Relaxed structures: Ta2CrFe

Biaxial strain was applied to Ta2CrFe in the (001) plane. Positive strain is tensile. The atoms and the rest of the lattice relaxed, so that the only stress is the imposed one.

Ta2CrFe (Fm-3m), relaxed in LDA (VASP):
{"group": "Fm-3m", "cell": {"a": 6.026}, "sites": [["Cr", "4a", 0, 0, 0], ["Fe", "4b", 0, 0, 0.5], ["Ta", "8c", 0.25, 0.25, 0.25]]}

Ta2CrFe (Fm-3m), relaxed in r2SCAN+rVV10 (VASP):
{"group": "Fm-3m", "cell": {"a": 6.099}, "sites": [["Cr", "4a", 0, 0, 0], ["Fe", "4b", 0, 0, 0.5], ["Ta", "8c", 0.25, 0.25, 0.25]]}

Ta2CrFe (Fm-3m), relaxed in TM (VASP):
{"group": "Fm-3m", "cell": {"a": 6.096}, "sites": [["Cr", "4a", 0, 0, 0], ["Fe", "4b", 0, 0, 0.5], ["Ta", "8c", 0.25, 0.25, 0.25]]}

Ta2CrFe (Fm-3m), +1% biaxial strain in the (001) plane, relaxed in r2SCAN (our DFT code):
{"group": "I4/mmm", "cell": {"a": 4.361, "c": 6.076}, "sites": [["Cr", "2a", 0, 0, 0], ["Fe", "2b", 0, 0, 0.5], ["Ta", "4d", 0, 0.5, 0.25]]}

Ta2CrFe (Fm-3m), +1% biaxial strain in the (001) plane, relaxed in PBEsol (our DFT code):
{"group": "I4/mmm", "cell": {"a": 4.335, "c": 6.036}, "sites": [["Cr", "2a", 0, 0, 0], ["Fe", "2b", 0, 0, 0.5], ["Ta", "4d", 0, 0.5, 0.25]]}

Ta2CrFe (Fm-3m), +1% biaxial strain in the (001) plane, relaxed in LDA (VASP):
{"group": "I4/mmm", "cell": {"a": 4.304, "c": 5.99}, "sites": [["Cr", "2a", 0, 0, 0], ["Fe", "2b", 0, 0, 0.5], ["Ta", "4d", 0, 0.5, 0.25]]}

Ta2CrFe (Fm-3m), +1% biaxial strain in the (001) plane, relaxed in r2SCAN+rVV10 (VASP):
{"group": "I4/mmm", "cell": {"a": 4.355, "c": 6.067}, "sites": [["Cr", "2a", 0, 0, 0], ["Fe", "2b", 0, 0, 0.5], ["Ta", "4d", 0, 0.5, 0.25]]}

Ta2CrFe (Fm-3m), +1% biaxial strain in the (001) plane, relaxed in TM (VASP):
{"group": "I4/mmm", "cell": {"a": 4.353, "c": 6.062}, "sites": [["Cr", "2a", 0, 0, 0], ["Fe", "2b", 0, 0, 0.5], ["Ta", "4d", 0, 0.5, 0.25]]}

Ta2CrFe (Fm-3m), +1% biaxial strain in the (001) plane, relaxed in HSE06 (our DFT code):
{"group": "I4/mmm", "cell": {"a": 4.362, "c": 6.08}, "sites": [["Cr", "2a", 0, 0, 0], ["Fe", "2b", 0, 0, 0.5], ["Ta", "4d", 0, 0.5, 0.25]]}

Ta2CrFe (Fm-3m), +2% biaxial strain in the (001) plane, relaxed in r2SCAN (our DFT code):
{"group": "I4/mmm", "cell": {"a": 4.405, "c": 6.046}, "sites": [["Cr", "2a", 0, 0, 0], ["Fe", "2b", 0, 0, 0.5], ["Ta", "4d", 0, 0.5, 0.25]]}

Ta2CrFe (Fm-3m), +2% biaxial strain in the (001) plane, relaxed in PBEsol (our DFT code):
{"group": "I4/mmm", "cell": {"a": 4.378, "c": 6.003}, "sites": [["Cr", "2a", 0, 0, 0], ["Fe", "2b", 0, 0, 0.5], ["Ta", "4d", 0, 0.5, 0.25]]}

Ta2CrFe (Fm-3m), +2% biaxial strain in the (001) plane, relaxed in LDA (VASP):
{"group": "I4/mmm", "cell": {"a": 4.346, "c": 5.956}, "sites": [["Cr", "2a", 0, 0, 0], ["Fe", "2b", 0, 0, 0.5], ["Ta", "4d", 0, 0.5, 0.25]]}

Ta2CrFe (Fm-3m), +2% biaxial strain in the (001) plane, relaxed in r2SCAN+rVV10 (VASP):
{"group": "I4/mmm", "cell": {"a": 4.398, "c": 6.037}, "sites": [["Cr", "2a", 0, 0, 0], ["Fe", "2b", 0, 0, 0.5], ["Ta", "4d", 0, 0.5, 0.25]]}

Ta2CrFe (Fm-3m), +2% biaxial strain in the (001) plane, relaxed in TM (VASP):
{"group": "I4/mmm", "cell": {"a": 4.396, "c": 6.031}, "sites": [["Cr", "2a", 0, 0, 0], ["Fe", "2b", 0, 0, 0.5], ["Ta", "4d", 0, 0.5, 0.25]]}

Ta2CrFe (Fm-3m), +2% biaxial strain in the (001) plane, relaxed in HSE06 (our DFT code):
{"group": "I4/mmm", "cell": {"a": 4.406, "c": 6.052}, "sites": [["Cr", "2a", 0, 0, 0], ["Fe", "2b", 0, 0, 0.5], ["Ta", "4d", 0, 0.5, 0.25]]}

Ta2CrFe (Fm-3m), +3% biaxial strain in the (001) plane, relaxed in r2SCAN (our DFT code):
{"group": "I4/mmm", "cell": {"a": 4.448, "c": 6.017}, "sites": [["Cr", "2a", 0, 0, 0], ["Fe", "2b", 0, 0, 0.5], ["Ta", "4d", 0, 0.5, 0.25]]}

Ta2CrFe (Fm-3m), +3% biaxial strain in the (001) plane, relaxed in PBEsol (our DFT code):
{"group": "I4/mmm", "cell": {"a": 4.421, "c": 5.971}, "sites": [["Cr", "2a", 0, 0, 0], ["Fe", "2b", 0, 0, 0.5], ["Ta", "4d", 0, 0.5, 0.25]]}

Ta2CrFe (Fm-3m), +3% biaxial strain in the (001) plane, relaxed in LDA (VASP):
{"group": "I4/mmm", "cell": {"a": 4.389, "c": 5.923}, "sites": [["Cr", "2a", 0, 0, 0], ["Fe", "2b", 0, 0, 0.5], ["Ta", "4d", 0, 0.5, 0.25]]}

Ta2CrFe (Fm-3m), +3% biaxial strain in the (001) plane, relaxed in r2SCAN+rVV10 (VASP):
{"group": "I4/mmm", "cell": {"a": 4.442, "c": 6.007}, "sites": [["Cr", "2a", 0, 0, 0], ["Fe", "2b", 0, 0, 0.5], ["Ta", "4d", 0, 0.5, 0.25]]}

Ta2CrFe (Fm-3m), +3% biaxial strain in the (001) plane, relaxed in TM (VASP):
{"group": "I4/mmm", "cell": {"a": 4.439, "c": 6.0}, "sites": [["Cr", "2a", 0, 0, 0], ["Fe", "2b", 0, 0, 0.5], ["Ta", "4d", 0, 0.5, 0.25]]}

Ta2CrFe (Fm-3m), +3% biaxial strain in the (001) plane, relaxed in HSE06 (our DFT code):
{"group": "I4/mmm", "cell": {"a": 4.449, "c": 6.026}, "sites": [["Cr", "2a", 0, 0, 0], ["Fe", "2b", 0, 0, 0.5], ["Ta", "4d", 0, 0.5, 0.25]]}

Ta2CrFe (Fm-3m), +3% biaxial strain in the (001) plane, other dimensions held, relaxed in r2SCAN (our DFT code):
{"group": "I4/mmm", "cell": {"a": 4.448, "c": 6.107}, "sites": [["Cr", "2a", 0, 0, 0], ["Fe", "2b", 0, 0, 0.5], ["Ta", "4d", 0, 0.5, 0.25]]}

Ta2CrFe (Fm-3m), +3% biaxial strain in the (001) plane, other dimensions held, relaxed in PBEsol (our DFT code):
{"group": "I4/mmm", "cell": {"a": 4.421, "c": 6.07}, "sites": [["Cr", "2a", 0, 0, 0], ["Fe", "2b", 0, 0, 0.5], ["Ta", "4d", 0, 0.5, 0.25]]}

Ta2CrFe (Fm-3m), +3% biaxial strain in the (001) plane, other dimensions held, relaxed in LDA (VASP):
{"group": "I4/mmm", "cell": {"a": 4.389, "c": 6.026}, "sites": [["Cr", "2a", 0, 0, 0], ["Fe", "2b", 0, 0, 0.5], ["Ta", "4d", 0, 0.5, 0.25]]}

Ta2CrFe (Fm-3m), +3% biaxial strain in the (001) plane, other dimensions held, relaxed in r2SCAN+rVV10 (VASP):
{"group": "I4/mmm", "cell": {"a": 4.442, "c": 6.098}, "sites": [["Cr", "2a", 0, 0, 0], ["Fe", "2b", 0, 0, 0.5], ["Ta", "4d", 0, 0.5, 0.25]]}

Ta2CrFe (Fm-3m), +3% biaxial strain in the (001) plane, other dimensions held, relaxed in TM (VASP):
{"group": "I4/mmm", "cell": {"a": 4.439, "c": 6.095}, "sites": [["Cr", "2a", 0, 0, 0], ["Fe", "2b", 0, 0, 0.5], ["Ta", "4d", 0, 0.5, 0.25]]}

Ta2CrFe (Fm-3m), +3% biaxial strain in the (001) plane, other dimensions held, relaxed in HSE06 (our DFT code):
{"group": "I4/mmm", "cell": {"a": 4.449, "c": 6.108}, "sites": [["Cr", "2a", 0, 0, 0], ["Fe", "2b", 0, 0, 0.5], ["Ta", "4d", 0, 0.5, 0.25]]}
